Cubic LaZn2In from first principles

This crystal was built from LaZn2In (Cmcm; itself a constructed crystal) by relaxing it anew from a structure of space group Fm-3m.

We optimised the atoms and lattice with plane-wave r2SCAN in VASP, keeping the symmetry. For comparison we relaxed it with PBEsol (VASP) and the machine-learned potential PET-OMat-S.

Computing times, on virtual CPUs of a shared Intel Xeon server
Method | k-points | One run
r2SCAN (VASP) | 7×7×7 | not given
r2SCAN (GPAW) | 7×7×7 | 5.8 min on 4 CPUs
PBEsol (VASP) | 7×7×7 | not given
OFR2 (VASP) | 7×7×7 | not given
HSE06 (VASP) | 4×4×4 | not given
PET-OMat-S | n/a | under 1 s on 1 CPU
One run is the wall time to compute the 4-atom cell from scratch, at fixed geometry with those k-points, plus any analysis of its bands, orbitals and charges, which differs between methods.

Cubic, Fm-3m (No. 225), with a = 7.057 Å
Zn 8c (1/4, 1/4, 1/4)
In 4b (0, 0, 1/2)
La 4a (0, 0, 0)

Method | Formation energy (eV/atom) | Volume per atom (Å³) | Bulk modulus (GPa)
r2SCAN | −0.394 | 21.97 | n/a
PBEsol | −0.358 | 21.22 | n/a
PET-OMat-S | −0.398 | 22.69 | 56

It has no band gap in r2SCAN.

At 0 K, PET-OMat-S finds no imaginary vibration in a supercell of 32 atoms. In r2SCAN another structure, of space group Cmcm, lies 99 meV/atom lower.